Relaxed structures: Mo2Ta2CN3

One point defect at a time was put into Mo2Ta2CN3: N vacancy (site 2 of 3); Ta vacancy (next to 6 N); Mo-on-Ta antisite (next to 6 N). The perfect cell has 32 atoms. Its lattice was held, and the atoms relaxed.

A neutral N vacancy (site 2 of 3) in Mo2Ta2CN3 (P3m1), 32-atom cell, relaxed in PBE (Quantum ESPRESSO):
{"group": "P3m1", "cell": {"a": 5.849, "c": 11.504}, "sites": [["C", "1c", "2/3", "1/3", 0.1218], ["C", "3d", 0.1663, 0.3327, 0.1218], ["Mo", "1a", 0, 0, 0.0027], ["Mo", "1a", 0, 0, 0.5014], ["Mo", "3d", 0.5, 0, 0.0015], ["Mo", "3d", 0.5079, 0.0157, 0.4989], ["N", "1b", "1/3", "2/3", 0.8701], ["N", "1c", "2/3", "1/3", 0.3767], ["N", "3d", 0.1673, 0.3347, 0.3791], ["N", "3d", 0.3329, 0.1664, 0.6268], ["N", "3d", 0.3338, 0.1669, 0.8712], ["Ta", "1a", 0, 0, 0.2506], ["Ta", "1a", 0, 0, 0.7501], ["Ta", "3d", 0.0018, 0.5009, 0.2497], ["Ta", "3d", 0.5007, 0.0014, 0.7509]]}

A neutral Ta vacancy (next to 6 N) in Mo2Ta2CN3 (P3m1), 32-atom cell, relaxed in PBE (Quantum ESPRESSO):
{"group": "P3m1", "cell": {"a": 5.849, "c": 11.504}, "sites": [["C", "1a", 0, 0, 0.1219], ["C", "3d", 0.0011, 0.5005, 0.1203], ["Mo", "1b", "1/3", "2/3", 0.5168], ["Mo", "1b", "1/3", "2/3", 0.9916], ["Mo", "3d", 0.322, 0.161, 0.0006], ["Mo", "3d", 0.354, 0.177, 0.5016], ["N", "1a", 0, 0, 0.382], ["N", "1c", "2/3", "1/3", 0.6346], ["N", "1c", "2/3", "1/3", 0.8663], ["N", "3d", 0.1603, 0.3206, 0.8742], ["N", "3d", 0.1605, 0.321, 0.6204], ["N", "3d", 0.5001, 0.0002, 0.377], ["Ta", "1b", "1/3", "2/3", 0.251], ["Ta", "3d", 0.3227, 0.1614, 0.7507], ["Ta", "3d", 0.333, 0.1665, 0.2505]]}

A neutral Mo-on-Ta antisite (next to 6 N) in Mo2Ta2CN3 (P3m1), 32-atom cell, relaxed in PBE (Quantum ESPRESSO):
{"group": "P3m1", "cell": {"a": 5.849, "c": 11.504}, "sites": [["C", "1a", 0, 0, 0.1234], ["C", "3d", 0.0002, 0.5001, 0.1207], ["Mo", "1b", "1/3", "2/3", 0.0015], ["Mo", "1b", "1/3", "2/3", 0.5019], ["Mo", "1b", "1/3", "2/3", 0.7498], ["Mo", "3d", 0.3228, 0.1614, 0.0014], ["Mo", "3d", 0.3499, 0.1749, 0.5011], ["N", "1a", 0, 0, 0.3814], ["N", "1c", "2/3", "1/3", 0.6304], ["N", "1c", "2/3", "1/3", 0.8701], ["N", "3d", 0.0003, 0.5001, 0.3773], ["N", "3d", 0.1658, 0.3315, 0.6272], ["N", "3d", 0.1668, 0.3336, 0.8689], ["Ta", "1b", "1/3", "2/3", 0.2504], ["Ta", "3d", 0.3318, 0.1659, 0.7501], ["Ta", "3d", 0.333, 0.1665, 0.2503]]}
